Relaxed structures: VTe2

Sheets with different numbers of (0001) layers were taken from layered VTe2, stacked as in the bulk. Each sheet stands free in vacuum, and its atoms and in-plane lattice relaxed.

A sheet of VTe2 (P-3m1), 1 layer, spin-polarized, relaxed in PBE+D3(BJ) (VASP):
3
Lattice="3.5217 0 0 -1.7608 3.0499 0 0 0 16.4059" pbc="T T F"
Te 1.761 1.017 6.45
V 0 0 8.203
Te 0 2.033 9.955

A sheet of VTe2 (P-3m1), 2 layers, spin-polarized, relaxed in PBE+D3(BJ) (VASP):
6
Lattice="3.5352 0 0 -1.7676 3.0616 0 0 0 22.7573" pbc="T T F"
Te 1.768 1.021 6.381
V 0 0 8.135
Te 0 2.041 9.854
Te 1.768 1.021 12.903
V 0 0 14.623
Te 0 2.041 16.376

A sheet of VTe2 (P-3m1), 3 layers, spin-polarized, relaxed in PBE+D3(BJ) (VASP):
9
Lattice="3.545 0 0 -1.7725 3.0701 0 0 0 29.1087" pbc="T T F"
Te 1.773 1.023 6.348
V 0 0 8.099
Te 0 2.047 9.813
Te 1.773 1.023 12.834
V 0 0 14.554
Te 0 2.047 16.275
Te 1.773 1.023 19.296
V 0 0 21.01
Te 0 2.047 22.761
